Relaxed structures: LaNi2Zn

Biaxial strain was applied to LaNi2Zn in the (10-10) plane. Positive strain is tensile. Indices refer to the conventional cell of the ordered crystal (P63/mmc). The atoms and the rest of the lattice relaxed, so that the only stress is the imposed one.

LaNi2Zn (P63/mmc), relaxed in PBE (VASP):
{"group": "P6_3/mmc", "cell": {"a": 5.29, "c": 16.489}, "sites": [["La", "2d", "1/3", "2/3", 0.75], ["La", "4f", "1/3", "2/3", 0.5463], ["Ni", "12k", 0.1671, 0.3343, 0.1277], ["Zn", "2a", 0, 0, 0], ["Zn", "2b", 0, 0, 0.25], ["Zn", "2c", "1/3", "2/3", 0.25]]}

LaNi2Zn (P63/mmc), -1.5% biaxial strain in the (10-10) plane, relaxed in PBE (VASP):
{"group": "Cmcm", "cell": {"a": 5.21, "b": 9.293, "c": 16.242}, "sites": [["La", "4c", 0, 0.3337, 0.25], ["La", "8f", 0, 0.3332, 0.0453], ["Ni", "8f", 0, 0.1665, 0.6289], ["Ni", "16h", 0.2487, 0.4158, 0.6266], ["Zn", "4a", 0, 0, 0], ["Zn", "4c", 0, 0.0039, 0.25], ["Zn", "4c", 0, 0.3362, 0.75]]}

LaNi2Zn (P63/mmc), +1.5% biaxial strain in the (10-10) plane, relaxed in PBE (VASP):
{"group": "Cmcm", "cell": {"a": 5.369, "b": 9.041, "c": 16.737}, "sites": [["La", "4c", 0, 0.3331, 0.25], ["La", "8f", 0, 0.3336, 0.0474], ["Ni", "8f", 0, 0.1676, 0.6267], ["Ni", "16h", 0.2499, 0.0833, 0.1288], ["Zn", "4a", 0, 0, 0], ["Zn", "4c", 0, 0.0037, 0.75], ["Zn", "4c", 0, 0.3304, 0.75]]}

LaNi2Zn (P63/mmc), +3% biaxial strain in the (10-10) plane, relaxed in PBE (VASP):
{"group": "Cmcm", "cell": {"a": 5.448, "b": 8.927, "c": 16.984}, "sites": [["La", "4c", 0, 0.3335, 0.25], ["La", "8f", 0, 0.3342, 0.0486], ["Ni", "8f", 0, 0.1673, 0.6261], ["Ni", "16h", 0.2491, 0.0837, 0.13], ["Zn", "4a", 0, 0, 0], ["Zn", "4c", 0, 0.0063, 0.75], ["Zn", "4c", 0, 0.3269, 0.75]]}

LaNi2Zn (P63/mmc), +3% biaxial strain in the (10-10) plane, other dimensions held, relaxed in PBE (VASP):
{"group": "Cmcm", "cell": {"a": 5.448, "b": 9.162, "c": 16.984}, "sites": [["La", "4c", 0, 0.3338, 0.25], ["La", "8f", 0, 0.3336, 0.0478], ["Ni", "8f", 0, 0.1667, 0.6272], ["Ni", "16h", 0.2496, 0.0837, 0.1293], ["Zn", "4a", 0, 0, 0], ["Zn", "4c", 0, 0.003, 0.75], ["Zn", "4c", 0, 0.3295, 0.75]]}
